Relaxed structures: Ge3Si11

In Ge3Si11, one Si atom in 22 (site 2 of 11) was replaced by B or P. All runs used one cell of 28 atoms, in which the atoms and the lattice relaxed.

Ge3Si11 (Cm), relaxed in PBEsol:
{"group": "Cm", "cell": {"a": 27.654, "b": 3.876, "c": 5.476, "beta": 101.4}, "sites": [["Ge", "2a", 0.141, 0.5, 0.3949], ["Ge", "2a", 0.215, 0.5, 0.2127], ["Ge", "2a", 0.3583, 0.5, 0.3565], ["Si", "2a", 0.0005, 0, 0.4998], ["Si", "2a", 0.0692, 0.5, 0.068], ["Si", "2a", 0.0708, 0, 0.8237], ["Si", "2a", 0.1423, 0, 0.6507], ["Si", "2a", 0.2147, 0, 0.9581], ["Si", "2a", 0.286, 0, 0.7838], ["Si", "2a", 0.2865, 0.5, 0.5398], ["Si", "2a", 0.3574, 0, 0.1], ["Si", "2a", 0.4289, 0, 0.9277], ["Si", "2a", 0.4304, 0.5, 0.6828], ["Si", "2a", 0.4992, 0, 0.2515]]}

B substituting for Si (site 2 of 11) in Ge3Si11 (Cm), 1 in 22, relaxed in PBEsol:
28
Lattice="1.0766 -3.8288 -5.3166 -1.0749 -3.8289 5.3169 -12.5865 1.9174 -5.3059" pbc="T T T"
Si -9.946 -1.91 -8.96
Si -12.043 -1.912 -7.909
Si -8.329 -1.911 -7.262
Ge -8.675 -3.825 -5.896
Si -4.794 -3.827 -5.124
Si -10.868 -3.801 -4.952
Si -10.86 -0.023 -4.951
Si -0.979 -3.827 -4.383
Ge -6.97 -3.824 -4.163
Ge -6.935 -0.003 -4.155
Si -11.285 -1.911 -3.569
Ge -3.155 -3.828 -3.397
Si -7.227 -5.74 -2.791
Si -7.297 -1.914 -2.792
B -13.117 -1.912 -2.644
Si -3.424 -5.742 -2.011
Si -9.509 -1.914 -1.983
Si -3.45 -1.914 -2.011
Si 0.289 -5.948 -1.511
Si 0.286 -1.709 -1.508
Si -5.59 -5.739 -1.116
Si -5.63 -1.918 -1.125
Ge -9.732 -3.827 -0.569
Si -1.763 -5.716 -0.353
Si -1.776 -1.941 -0.357
Si -5.814 -3.828 0.219
Si -1.851 -3.828 1.098
Ge -4.127 -3.83 1.924

P substituting for Si (site 2 of 11) in Ge3Si11 (Cm), 1 in 22, relaxed in PBEsol:
28
Lattice="1.0846 -3.8778 -5.333 -1.0822 -3.8818 5.3364 -12.6911 1.9462 -5.3276" pbc="T T T"
Si -9.995 -1.932 -8.97
Si -12.129 -1.933 -8.017
Si -8.374 -1.934 -7.28
Ge -8.692 -3.864 -5.921
Si -4.838 -3.874 -5.154
Si -10.879 -3.89 -4.956
Si -10.876 0.019 -4.955
Si -1.031 -3.876 -4.394
Ge -7.005 -3.876 -4.157
Ge -6.985 0.001 -4.149
Si -11.121 -1.935 -3.661
Ge -3.211 -3.876 -3.409
Si -7.283 -5.814 -2.804
Si -7.318 -1.94 -2.808
P -13.218 -1.935 -2.659
Si -3.505 -5.804 -2.037
Si -3.521 -1.949 -2.039
Si -9.504 -1.939 -1.938
Si 0.257 -5.811 -1.38
Si 0.255 -1.948 -1.378
Si -5.659 -5.815 -1.114
Si -5.683 -1.94 -1.118
Ge -9.763 -3.888 -0.578
Si -1.86 -5.833 -0.368
Si -1.868 -1.924 -0.372
Si -5.89 -3.879 0.194
Si -2.067 -3.877 0.934
Ge -4.252 -3.879 1.954
